Crystal record: Y2NAs (P3m1)

Y2NAs was built from La2NAs (P3m1; itself made from AlN by substitution) by replacing La by Y.

PBEsol: plane-wave DFT (VASP), gave the structure
HSE06@PBE: hybrid DFT (GPAW), at the PBEsol geometry
PET-OMat-S: machine-learned potential, relaxed for itself
r2SCAN: meta-GGA DFT (VASP), at the PBEsol geometry

Computing times, on virtual CPUs of a shared server
Method | k-points | One run
PBEsol (VASP) | 8×8×4 | not given
r2SCAN (VASP) | 8×8×4 | not given
HSE06@PBE (GPAW) | 4×4×2 | 36 s on 2 CPUs
PET-OMat-S | n/a | under 1 s on 1 CPU
One run is the wall time to compute the 4-atom cell from scratch, at fixed geometry with those k-points, plus any analysis of its bands, orbitals and charges, which differs between methods.

A machine-learned potential finds that this structure, once disturbed, distorts and gains at least 152 meV per atom.

The crystal is trigonal (P3m1). Its primitive cell in JSON:
{"lattice_angstrom": [[4.0222, 0.0, 0.0], [-2.0111, 3.4834, 0.0], [0.0, 0.0, 6.8533]], "species": ["N", "As", "Y", "Y"], "fractional": [[0.6667, 0.3333, 0.3791], [0.0, 0.0, 0.864], [0.0, 0.0, 0.464], [0.6667, 0.3333, 0.0529]]}

Property | Method and value
Band gap (eV) | PBEsol gives 1.10, HSE06@PBE gives 1.85, r2SCAN gives 1.55
Formation energy (eV/atom) | PBEsol gives −1.125, PET-OMat-S gives −1.141
Volume per atom (Å³) | PBEsol gives 24.01, PET-OMat-S gives 24.83
Harmonic-mean electron mass (m_e) | PBEsol gives 0.302, r2SCAN gives 0.338
Harmonic-mean hole mass (m_e) | PBEsol gives 1.33, r2SCAN gives 1.37

In PBEsol the gap is indirect; the valence edge is mainly As p and Y d.

At 0 K, PET-OMat-S finds it unstable against strain.